Relaxed structures: MnFe4PdNi4

The amount of Co in MnFe4PdNi4 was varied, by putting it in place of one Ni atom (site 3 of 4) in cells of 20 and 10 atoms. In each cell the atoms and the lattice relaxed.

Co substituting for Ni (site 3 of 4) in MnFe4PdNi4 (P4mm), 12.5% Co, spin-polarized, relaxed in PBEsol:
20
Lattice="-2.5566 2.5566 0 -2.5566 -2.5566 0 2.5566 0 17.5056" pbc="T T T"
Ni -1.278 -1.278 1.683
Ni -1.278 1.278 1.683
Fe -2.557 0 3.389
Fe 0 0 3.389
Ni -1.278 -1.278 5.081
Ni -1.278 1.278 5.081
Mn -2.557 0 6.808
Mn 0 0 6.808
Pd -1.278 -1.278 8.802
Pd -1.278 1.278 8.805
Fe -2.557 0 10.748
Fe 0 0 10.748
Co -1.278 -1.278 12.414
Ni -1.278 1.278 12.411
Fe -2.557 0 14.083
Fe 0 0 14.083
Ni -1.278 -1.278 15.786
Ni -1.278 1.278 15.786
Fe -2.557 0 17.488
Fe 0 0 17.488

Co substituting for Ni (site 3 of 4) in MnFe4PdNi4 (P4mm), 25% Co, spin-polarized, relaxed in PBEsol:
10
Lattice="2.5759 0 0 0 2.5759 0 0 0 17.2953" pbc="T T T"
Ni 1.288 1.288 1.654
Fe 0 0 3.345
Ni 1.288 1.288 5.024
Mn 0 0 6.733
Pd 1.288 1.288 8.715
Fe 0 0 10.643
Co 1.288 1.288 12.274
Fe 0 0 13.897
Ni 1.288 1.288 15.573
Fe 0 0 17.266
